Computed properties of Co3Pd2Ge3 (P3m1)

Co3Pd2Ge3 was built from Co3Pd2Ni3 (P3m1; itself made from Ni by substitution) by replacing Ni by Ge.

PBEsol: plane-wave DFT (our DFT code), gave the structure
HSE06: hybrid DFT (our DFT code), at the PBEsol geometry
MACE-MPA-0: machine-learned potential, relaxed for itself
r2SCAN: meta-GGA DFT (VASP), at the PBEsol geometry

Computing times, on virtual CPUs of a shared AMD EPYC server
Method | k-points | One run
PBEsol (our DFT code) | 16×16×2 | 91 s on 1 CPU
r2SCAN (VASP) | 16×16×2 | not given
HSE03 (our DFT code) | 13×13×2 | 1.8 min on 12 CPUs
HSE06 (our DFT code) | 13×13×2 | 83 s on 12 CPUs
RPA@PBEsol (VASP) | n/a | not given
MACE-MPA-0 | n/a | under 1 s on 1 CPU
PBEsol+DMFT (w2dynamics) | 16×16×4 | not given
One run is the wall time to compute the 8-atom cell from scratch, at fixed geometry with those k-points, plus any analysis of its bands, orbitals and charges, which differs between methods. The RPA's time for a cell covers about twenty starts of its program, on the primitive cell and several k-meshes, which count as one run. DMFT's k-points and times are for primitive cells, which can have fewer atoms, and one run covers its bands and all the iterations of its loop.

HSE06 tends to make a metal's bands too wide and its moments too large, so a GGA is often nearer to measurement. The density of states is a broadened average over interpolated bands, and can be 20% or more from the value at the Fermi level itself. The spins were started parallel, and another order may lie lower.

The crystal is trigonal (P3m1). Its primitive cell in fractional coordinates:
a, b, c = 2.845, 2.845, 15.065 Å; α, β, γ = 90°, 90°, 120°
Co 0.6667 0.3333 0.0486
Co 0.6667 0.3333 0.3166
Co 0.6667 0.3333 0.8178
Ge 0 0 0.4295
Ge 0 0 0.7026
Ge 0 0 0.9352
Pd 0 0 0.1829
Pd 0.6667 0.3333 0.5669

At 0 K, MACE-MPA-0 finds it unstable, with imaginary vibration in a supercell of 32 atoms (down to 68i cm⁻¹). The RPA's numerical error is about 5 meV per atom in a crystal with a clear gap and 15 in one without (40 in a magnetic metal), or at times three times that, so it doesn't resolve smaller differences. Its formation energies count from magnetic elements whose own energies can be 0.1 to 0.2 eV per atom off. In RPA@PBEsol (VASP), at the PBEsol geometry and so with some strain energy, this crystal's formation energy from the elements is 0.013 eV/atom.

Property | Method and value
Formation energy (eV/atom) | PBEsol gives −0.059, MACE-MPA-0 gives −0.012
Spin moment per atom (μB) | PBEsol gives 0.26, HSE06 gives 0.62, r2SCAN gives 0.54
Volume per atom (Å³) | PBEsol gives 13.20, MACE-MPA-0 gives 13.69
Bulk modulus (GPa) | MACE-MPA-0 gives 125
Density of states at E_F (states/eV per atom) | PBEsol gives 0.78, HSE06 gives 0.31, r2SCAN gives 0.72

It has no band gap in PBEsol, and the states at the Fermi level are mainly Co d. It has none in HSE03 or HSE06 either. Dynamical mean-field theory (PBEsol+DMFT in w2dynamics; U = 7.3 eV and J = 0.88 eV on Co d; U = 5.1 eV and J = 0.7 eV on Pd d) describes the paramagnet at 600 K. Such results depend on U and J. The paramagnet is a Fermi liquid. It has a mass enhancement of 2.0 and no large unscreened d moment.